Computed properties of Ba2CdHgSe4 (Pmn21)

Ba2CdHgSe4 was built from Ba2CdHgS4 (Pmn21; itself made from BaCdO2 by substitution) by replacing S by Se.

Method
We optimised the atoms and lattice with plane-wave PBEsol in VASP, keeping the symmetry. We then ran the hybrid HSE06@PBE (GPAW) on the result. For comparison we relaxed it with the machine-learned potential MACE-MPA-0.

Computing times, on virtual CPUs of a shared server
Method | k-points | One run
PBEsol (VASP) | 6×3×2 | not given
TPSS (VASP) | 6×3×2 | not given
HSE06@PBE (GPAW) | 3×2×1 | 2.3 min on 8 CPUs
MACE-MPA-0 | n/a | under 1 s on 1 CPU
One run is the wall time to compute the 16-atom cell from scratch, at fixed geometry with those k-points, plus any analysis of its bands, orbitals and charges, which differs between methods.

Spin-orbit coupling is left out of the properties listed below, though the crystal holds Hg. In PBEsol, the valence edge lies off the points of symmetry and was only roughly located, which at times puts the hole mass 10% or more off.

Structure
data_Ba2CdHgSe4
_symmetry_space_group_name_H-M 'Pmn21'
_symmetry_Int_Tables_number 31
_cell_length_a 4.305
_cell_length_b 7.579
_cell_length_c 14.567
_cell_angle_alpha 90
_cell_angle_beta 90
_cell_angle_gamma 90
loop_
_atom_site_label
_atom_site_fract_x
_atom_site_fract_y
_atom_site_fract_z
Se1 0 0.0111 0.9812
Se2 0 0.4876 0.5302
Se3 0 0.6473 0.2616
Se4 0 0.1608 0.2405
Cd1 0 0.34 0.0879
Ba1 0 0.1133 0.6509
Ba2 0 0.6122 0.8591
Hg1 0 0.8781 0.3886

Properties
Property | Method and value
Band gap (eV) | PBEsol gives 0.95, HSE06@PBE gives 1.78
Formation energy (eV/atom) | PBEsol gives −1.206, MACE-MPA-0 gives −1.221
Volume per atom (Å³) | PBEsol gives 29.70, MACE-MPA-0 gives 31.80
Bulk modulus (GPa) | MACE-MPA-0 gives 32
Harmonic-mean electron mass (m_e) | PBEsol gives 0.191
Harmonic-mean hole mass (m_e) | PBEsol gives 1.23

In PBEsol the gap is nearly direct; the valence edge is mainly Se p; the conduction edge is mainly Se p, Se s and Hg s. Local-orbital PBEsol in the program CP2K disagrees on the harmonic-mean hole mass, giving 0.85 m_e.

Stability
At 0 K, MACE-MPA-0 finds no imaginary vibration in a supercell of 32 atoms.